Magnetic moments of Sm2Cr7C3 (Cmmm)

The starting structure is that of Tm2Co7B3 (P6/mmm), with Tm replaced by Sm, Co replaced by Cr, and B replaced by C.

Method
VASP relaxed the atoms and the lattice in PBE, with PBE PAW potentials (C, Cr_pv, Sm_3), a 520 eV cutoff, Gaussian smearing of 0.1 eV and 6×6×2 k-points along the computed cell's own vectors. The spins are collinear and spin–orbit coupling is left out, so no moment has an orbital part. An atom's moment is the part within a sphere round it, so the atoms' moments needn't add up to the cell's. In a test, such moments on V to Ni lay typically 0.2 to 0.4 μB from measured ordered moments. In a test, a search of spin orders like the one below ended with antiparallel spins for three in four known antiferromagnets, and with parallel ones for seven in eight ferromagnets.

Computing times, on virtual CPUs of a shared server
Method | k-points | Work | Runs | Total CPU time
PBE (VASP) | 6×6×2 | 1 cell of 24 atoms, relaxed | 10 | 14 h
A total includes any relaxation, mostly from another method's geometry, and further runs for band edges, spin states, other properties or references, whose cells and meshes can differ.

The 4f electrons of Sm are frozen in the core, as in Sm³⁺, so no computed moment includes theirs. By Hund's rules the free ion has 0.71 μB, from spin and orbit together, and a crystal's field can lower that. The PBE formation energy is against the pure elements, each relaxed by the same method, and has no fitted corrections. In a test on known compounds, such values lay typically 0.05 eV per atom from measured enthalpies, and over 0.18 in one case of ten.

Structure
The crystal is orthorhombic (Cmmm). Its 24-atom cell in JSON:
{"lattice_angstrom": [[5.1852, 0.1122, 0.0], [-2.4955, 4.5466, 0.0], [0.0, 0.0, 12.7416]], "species": ["C", "C", "C", "C", "C", "C", "Cr", "Cr", "Cr", "Cr", "Cr", "Cr", "Cr", "Cr", "Cr", "Cr", "Cr", "Cr", "Cr", "Cr", "Sm", "Sm", "Sm", "Sm"], "fractional": [[0.3258, 0.6742, 0.5], [0.6742, 0.3258, 0.5], [0.327, 0.673, 0.7319], [0.673, 0.327, 0.7319], [0.673, 0.327, 0.2681], [0.327, 0.673, 0.2681], [0.3336, 0.6664, 0.0], [0.6664, 0.3336, 0.0], [0.5, 0.0, 0.8423], [0.0, 0.5, 0.8423], [0.5, 0.5, 0.8437], [0.5, 0.0, 0.1577], [0.0, 0.5, 0.1577], [0.5, 0.5, 0.1563], [0.5, 0.0, 0.6152], [0.0, 0.5, 0.6152], [0.5, 0.5, 0.6151], [0.5, 0.0, 0.3848], [0.0, 0.5, 0.3848], [0.5, 0.5, 0.3849], [0.0, 0.0, 0.0], [0.0, 0.0, 0.5], [0.0, 0.0, 0.7359], [0.0, 0.0, 0.2641]]}

Spin moments in μB, without the 4f electrons of Sm, in the same order of atoms:
PBE: 0.00 0.00 0.00 0.00 0.00 0.00 0.00 0.00 0.96 0.96 −1.05 −0.96 −0.96 1.05 −1.48 −1.48 1.72 1.48 1.48 −1.72 0.00 0.00 0.03 −0.03

Results
Net spin moment of the 24-atom cell, without the 4f electrons of Sm: PBE gives 0.00 μB
Formation energy: PBE gives 0.122 eV/atom
Volume: PBE gives 12.66 Å³ per atom

In PBE the state given has antiparallel spins that cancel, and no gap or one of under 0.1 eV. Its spins started with sizes of 3 μB on some of the Cr. The crystal was first relaxed from a start with parallel spins, and two other patterns of signs were then tried at that geometry. The lower lay 20 meV per atom of Cr below the first state, so it was relaxed in its turn and is the one given. The first had antiparallel spins that don't cancel, with a net moment of 9.30 μB for this cell. An order that wasn't tried may lie lower. The relaxation kept the symmetry of the atoms and their starting spins. Any distortions of under 0.02 Å were then averaged out. The crystal started in the space group P6/mmm and ended in Cmmm. That change may belong to this one state at 0 K, and need not be seen in a sample.

As the formation energy is positive, the crystal is unstable against its elements in this method.